Hexagonal Hf2MnCo3 from first principles

The starting structure is a calculated one from the Alexandria database (agm002345984).

Our DFT code relaxed the cell in r2SCAN, with our DFT code's soft PAW datasets, plane waves to 500 eV, Gaussian smearing of 0.1 eV. That geometry also served for the hybrid HSE06 (our DFT code). A copy was also relaxed with PBEsol (VASP).

Computing times, on virtual CPUs of a shared Intel Xeon server
Method | k-points | One run
r2SCAN (our DFT code) | 7×7×4 | 4.2 min on 1 CPU
r2SCAN (GPAW) | 7×7×4 | not given
PBEsol (VASP) | 7×7×4 | not given
TM (VASP) | 7×7×4 | not given
r2SCAN (our DFT code, second run) | 7×7×4 | 2.3 min on 1 CPU
HSE06 (our DFT code) | 7×7×4 | 2.1 min on 16 CPUs
HISS (our DFT code) | 7×7×4 | 1.9 min on 16 CPUs
PBEsol+DMFT (w2dynamics) | 8×8×4 | not given
One run is the wall time to compute the 12-atom cell from scratch, at fixed geometry with those k-points, plus any analysis of its bands, orbitals and charges, which differs between methods. DMFT's k-points and times are for primitive cells, which can have fewer atoms, and one run covers its bands and all the iterations of its loop.

r2SCAN tends to overstate a metal's moments. The formation energy's elemental references include antiferromagnetic fcc Mn. HSE06 tends to make a metal's bands too wide and its moments too large, so a GGA is often nearer to measurement. The density of states is a broadened average over interpolated bands, and can be 20% or more from the value at the Fermi level itself. Bulk Hf2MnCo3 was computed with parallel spins. At its relaxed geometry under PBEsol, the lower of two antiparallel starts ends about 30 meV per magnetic atom lower, so the moment, gap and stability given are not the ground state's. That test may not hold for r2SCAN, which finds much larger moments. A review of the runs doubts the formation energy and spin moment per atom from TM (VASP), as the result may owe much to the strain of another method's geometry.

Method | Formation energy (eV/atom) | Spin moment per atom (μB) | Volume per atom (Å³) | Density of states within 0.4 eV of E_F (states/eV per atom)
r2SCAN | −0.284 | 0.83 | 14.04 | 0.89
HSE06 | n/a | 1.01 | n/a | 0.44
PBEsol | −0.397 | 0.06 | 13.02 | 1.19

It has no band gap in r2SCAN. It has none in HSE06 or HISS either. Dynamical mean-field theory (PBEsol+DMFT in w2dynamics; U = 7.3 eV and J = 0.88 eV on Co d; U = 6 eV and J = 0.76 eV on Mn d) describes the paramagnet at 600 K. Such results depend on U and J. The paramagnet is a metal whose quasiparticles are damped, so its mass enhancement is rough. It has a mass enhancement of 2.6 and unscreened d moments of up to 1.8 μB.

At 0 K, the machine-learned potential PET-OMat-S finds no imaginary vibration in a supercell of 48 atoms.

The crystal is hexagonal (P63/mmc). Its primitive cell in fractional coordinates:
a, b, c = 4.985, 4.985, 7.831 Å; α, β, γ = 90°, 90°, 120°
Mn 0 0 0
Mn 0 0 0.5
Co 0.8298 0.6596 0.25
Co 0.1702 0.3404 0.75
Co 0.1702 0.8298 0.75
Co 0.8298 0.1702 0.25
Co 0.3404 0.1702 0.25
Co 0.6596 0.8298 0.75
Hf 0.3333 0.6667 0.0574
Hf 0.6667 0.3333 0.9426
Hf 0.6667 0.3333 0.5574
Hf 0.3333 0.6667 0.4426